Trigonal TiSnS2Te2 from first principles

TiSnS2Te2 was derived from TiSnS2Se2 (P3m1; itself made from SnSe2 by substitution) by replacing Se by Te.

The geometry is from PBE+D3(BJ) (GPAW, 550 eV cutoff) under symmetry constraints. Single-point runs followed with r2SCAN+rVV10 (VASP).

Computing times, on virtual CPUs of a shared server
Method | k-points | One run
PBE+D3(BJ) (GPAW) | 12×12×3 | 1.7 min on 2 CPUs
r2SCAN+rVV10 (VASP) | 12×12×3 | not given
One run is the wall time to compute the 6-atom cell from scratch, at fixed geometry with those k-points, plus any analysis of its bands, orbitals and charges, which differs between methods.

The density of states is a broadened average over interpolated bands, and can be 20% or more from the value at the Fermi level itself. The formation energy's elemental references include the S8 molecule.

data_TiSnS2Te2
_symmetry_space_group_name_H-M 'P3m1'
_symmetry_Int_Tables_number 156
_cell_length_a 3.677
_cell_length_b 3.677
_cell_length_c 12.415
_cell_angle_alpha 90
_cell_angle_beta 90
_cell_angle_gamma 120
loop_
_atom_site_label
_atom_site_fract_x
_atom_site_fract_y
_atom_site_fract_z
S1 0.6667 0.3333 0.6336
S2 0.6667 0.3333 0.1125
Ti1 0 0 0.0175
Te1 0.3333 0.6667 0.8696
Te2 0.3333 0.6667 0.3527
Sn1 0 0 0.5141

Formation energy (eV/atom): PBE+D3(BJ) gives −0.635
Volume per atom (Å³): PBE+D3(BJ) gives 24.22
Density of states within 0.4 eV of E_F (states/eV per atom): PBE+D3(BJ) gives 0.46, r2SCAN+rVV10 gives 0.41

It has no band gap in PBE+D3(BJ), and the states at the Fermi level are mainly Ti d and Te p.